Crystal record: BaSrAu2As2 (P-6m2)

BaSrAu2As2 was modelled from SrAuP (P63/mmc) by replacing P by As, then making a 2 + 2 superlattice of Sr and Ba (0001) planes (on the ordered crystal's own axes).

How was it computed?
VASP relaxed the cell in r2SCAN, with PBE PAW potentials (As, Sr_sv, Ba_sv_GW, Au), a 520 eV cutoff, Gaussian smearing of 0.02 eV. That geometry also served for the hybrid M06-SX (VASP). A copy was also relaxed with PBEsol (GPAW).

Computing times, on virtual CPUs of a shared AMD EPYC server
Method | k-points | One run
r2SCAN (VASP) | 7×7×2 | not given
PBEsol (GPAW) | 7×7×2 | 2.2 min on 2 CPUs
M06-SX (VASP) | 4×4×1 | not given
One run is the wall time to compute the 12-atom cell from scratch, at fixed geometry with those k-points, plus any analysis of its bands, orbitals and charges, which differs between methods.

Optical values are for the mean permittivity over polarisations, from direct transitions, broadened by 0.1 eV or more, and lack excitons, local fields and phonons. They have a k-mesh of their own (10×10×4), which can leave them a few per cent off. Free electrons have Gaussian fillings of 0.2 eV here, and an assumed damping of 0.1 eV. In tests on known metals, the reflectance of orange or red light was typically 5 points off, but up to 30 in coloured ones such as copper and gold. In tests on known crystals, the index and extinction at 193 nm were typically 0.1 off, and at times 0.6. M06-SX is a screened hybrid meta-GGA of the Minnesota family, meant for both molecules and solids.

Where are the atoms?
The crystal is hexagonal (P-6m2). Its primitive cell in fractional coordinates:
a, b, c = 4.529, 4.529, 17.658 Å; α, β, γ = 90°, 90°, 120°
As 0.6667 0.3333 0.3841
As 0.6667 0.3333 0.8659
As 0.3333 0.6667 0.125
As 0.3333 0.6667 0.625
Ba 0 0 0.9949
Ba 0 0 0.2551
Sr 0 0 0.5048
Sr 0 0 0.7452
Au 0.6667 0.3333 0.125
Au 0.6667 0.3333 0.625
Au 0.3333 0.6667 0.3877
Au 0.3333 0.6667 0.8623

What does the calculation predict?
Band gap (eV): r2SCAN gives 0.00, M06-SX gives 0.16, PBEsol gives 0.00
Formation energy (eV/atom): r2SCAN gives −1.084, PBEsol gives −0.934
Volume per atom (Å³): r2SCAN gives 26.14, PBEsol gives 25.51
Reflectance at 589 nm (%): r2SCAN gives 43.1, PBEsol gives 50.8
Refractive index at 589 nm: r2SCAN gives 4.19, PBEsol gives 3.97
Extinction coefficient at 193 nm: r2SCAN gives 1.49, PBEsol gives 1.65

It has no band gap in r2SCAN.

What is known of its stability?
At 0 K, PBEsol finds no imaginary vibration at the zone centre.